Relaxed structures: Mo2VSe2Te4

In Mo2VSe2Te4, one Se atom in 8 (site 1 of 2) was replaced by As, Sb or Bi. All runs used one cell of 36 atoms, in which the atoms and the lattice relaxed.

As substituting for Se (site 1 of 2) in Mo2VSe2Te4 (P3m1), 1 in 8, spin-polarized, relaxed in r2SCAN+rVV10:
{"group": "P3m1", "cell": {"a": 7.031, "c": 20.897}, "sites": [["As", "1a", 0, 0, 0.0575], ["Mo", "1a", 0, 0, 0.6846], ["Mo", "1b", "1/3", "2/3", 0.3448], ["Mo", "3d", 0.3328, 0.1664, 0.3444], ["Mo", "3d", 0.5, 0.0001, 0.6852], ["Se", "1a", 0, 0, 0.941], ["Se", "3d", 0.001, 0.5005, 0.9266], ["Se", "3d", 0.5001, 0.0002, 0.077], ["Te", "1a", 0, 0, 0.2574], ["Te", "1a", 0, 0, 0.4308], ["Te", "1b", "1/3", "2/3", 0.5989], ["Te", "1b", "1/3", "2/3", 0.7713], ["Te", "3d", 0.0004, 0.5002, 0.2585], ["Te", "3d", 0.3321, 0.166, 0.7713], ["Te", "3d", 0.3339, 0.1669, 0.5987], ["Te", "3d", 0.5002, 0.0005, 0.4309], ["V", "1b", "1/3", "2/3", 0.0023], ["V", "3d", 0.3619, 0.181, 0.002]]}

As substituting for Se (site 1 of 2) in Mo2VSe2Te4 (P3m1), 1 in 8, spin-polarized, relaxed in rVV10 (doubtful):
{"group": "P3m1", "cell": {"a": 7.1, "c": 20.903}, "sites": [["As", "1a", 0, 0, 0.0594], ["Mo", "1a", 0, 0, 0.6849], ["Mo", "1b", "1/3", "2/3", 0.3432], ["Mo", "3d", 0.3324, 0.1662, 0.3426], ["Mo", "3d", 0.5001, 0.0002, 0.6855], ["Se", "1a", 0, 0, 0.941], ["Se", "3d", 0.0008, 0.5004, 0.9267], ["Se", "3d", 0.5001, 0.0003, 0.0799], ["Te", "1a", 0, 0, 0.2534], ["Te", "1a", 0, 0, 0.4309], ["Te", "1b", "1/3", "2/3", 0.5974], ["Te", "1b", "1/3", "2/3", 0.7734], ["Te", "3d", 0.0005, 0.5002, 0.2551], ["Te", "3d", 0.332, 0.166, 0.7735], ["Te", "3d", 0.3338, 0.1669, 0.5971], ["Te", "3d", 0.5003, 0.0006, 0.431], ["V", "1b", "1/3", "2/3", 0.0034], ["V", "3d", 0.3697, 0.1848, 0.0037]]}

Sb substituting for Se (site 1 of 2) in Mo2VSe2Te4 (P3m1), 1 in 8, spin-polarized, relaxed in r2SCAN+rVV10:
{"group": "P3m1", "cell": {"a": 7.055, "c": 20.792}, "sites": [["Mo", "1a", 0, 0, 0.6842], ["Mo", "1b", "1/3", "2/3", 0.3439], ["Mo", "3d", 0.3336, 0.1668, 0.3432], ["Mo", "3d", 0.5001, 0.0001, 0.6849], ["Sb", "1a", 0, 0, 0.076], ["Se", "1a", 0, 0, 0.9472], ["Se", "3d", 0.0002, 0.5001, 0.0765], ["Se", "3d", 0.5002, 0.0003, 0.9254], ["Te", "1a", 0, 0, 0.2566], ["Te", "1a", 0, 0, 0.4297], ["Te", "1b", "1/3", "2/3", 0.5984], ["Te", "1b", "1/3", "2/3", 0.7713], ["Te", "3d", 0.0007, 0.5004, 0.2572], ["Te", "3d", 0.3319, 0.1659, 0.7712], ["Te", "3d", 0.334, 0.167, 0.5982], ["Te", "3d", 0.5003, 0.0006, 0.4302], ["V", "1b", "1/3", "2/3", 0.0006], ["V", "3d", 0.3686, 0.1843, 0.0013]]}

Sb substituting for Se (site 1 of 2) in Mo2VSe2Te4 (P3m1), 1 in 8, spin-polarized, relaxed in rVV10 (doubtful):
{"group": "P3m1", "cell": {"a": 7.124, "c": 20.9}, "sites": [["Mo", "1a", 0, 0, 0.684], ["Mo", "1b", "1/3", "2/3", 0.3432], ["Mo", "3d", 0.3337, 0.1668, 0.3427], ["Mo", "3d", 0.5001, 0.0002, 0.6846], ["Sb", "1a", 0, 0, 0.0769], ["Se", "1a", 0, 0, 0.9483], ["Se", "3d", 0.0005, 0.5003, 0.9249], ["Se", "3d", 0.5003, 0.0005, 0.0786], ["Te", "1a", 0, 0, 0.2546], ["Te", "1a", 0, 0, 0.4306], ["Te", "1b", "1/3", "2/3", 0.5967], ["Te", "1b", "1/3", "2/3", 0.7724], ["Te", "3d", 0.0005, 0.5003, 0.2552], ["Te", "3d", 0.3319, 0.1659, 0.7725], ["Te", "3d", 0.3338, 0.1669, 0.5965], ["Te", "3d", 0.5002, 0.0005, 0.431], ["V", "1b", "1/3", "2/3", 0.0014], ["V", "3d", 0.3757, 0.1879, 0.002]]}

Bi substituting for Se (site 1 of 2) in Mo2VSe2Te4 (P3m1), 1 in 8, spin-polarized, relaxed in r2SCAN+rVV10:
{"group": "P3m1", "cell": {"a": 7.036, "c": 20.982}, "sites": [["Bi", "1a", 0, 0, 0.0838], ["Mo", "1a", 0, 0, 0.684], ["Mo", "1b", "1/3", "2/3", 0.3458], ["Mo", "3d", 0.3342, 0.1671, 0.3454], ["Mo", "3d", 0.5001, 0.0002, 0.6844], ["Se", "1a", 0, 0, 0.944], ["Se", "3d", 0.0022, 0.5011, 0.0744], ["Se", "3d", 0.0038, 0.5019, 0.9233], ["Te", "1a", 0, 0, 0.2601], ["Te", "1a", 0, 0, 0.4313], ["Te", "1b", "1/3", "2/3", 0.5986], ["Te", "1b", "1/3", "2/3", 0.7701], ["Te", "3d", 0.0005, 0.5002, 0.2597], ["Te", "3d", 0.3324, 0.1662, 0.7703], ["Te", "3d", 0.3336, 0.1668, 0.5984], ["Te", "3d", 0.5001, 0.0003, 0.4317], ["V", "1b", "1/3", "2/3", 0.0004], ["V", "3d", 0.369, 0.1845, 0.9971]]}

Bi substituting for Se (site 1 of 2) in Mo2VSe2Te4 (P3m1), 1 in 8, spin-polarized, relaxed in rVV10 (doubtful):
{"group": "P3m1", "cell": {"a": 7.11, "c": 20.998}, "sites": [["Bi", "1a", 0, 0, 0.0884], ["Mo", "1a", 0, 0, 0.6848], ["Mo", "1b", "1/3", "2/3", 0.3449], ["Mo", "3d", 0.3347, 0.1674, 0.345], ["Mo", "3d", 0.5002, 0.0003, 0.6853], ["Se", "1a", 0, 0, 0.9357], ["Se", "3d", 0.0013, 0.5007, 0.9235], ["Se", "3d", 0.5007, 0.0013, 0.0743], ["Te", "1a", 0, 0, 0.2588], ["Te", "1a", 0, 0, 0.4326], ["Te", "1b", "1/3", "2/3", 0.5977], ["Te", "1b", "1/3", "2/3", 0.7725], ["Te", "3d", 0.0002, 0.5001, 0.4328], ["Te", "3d", 0.3321, 0.1661, 0.7727], ["Te", "3d", 0.3337, 0.1669, 0.5975], ["Te", "3d", 0.5, 0, 0.2571], ["V", "1b", "1/3", "2/3", 0.9998], ["V", "3d", 0.3521, 0.1761, 0.9975]]}
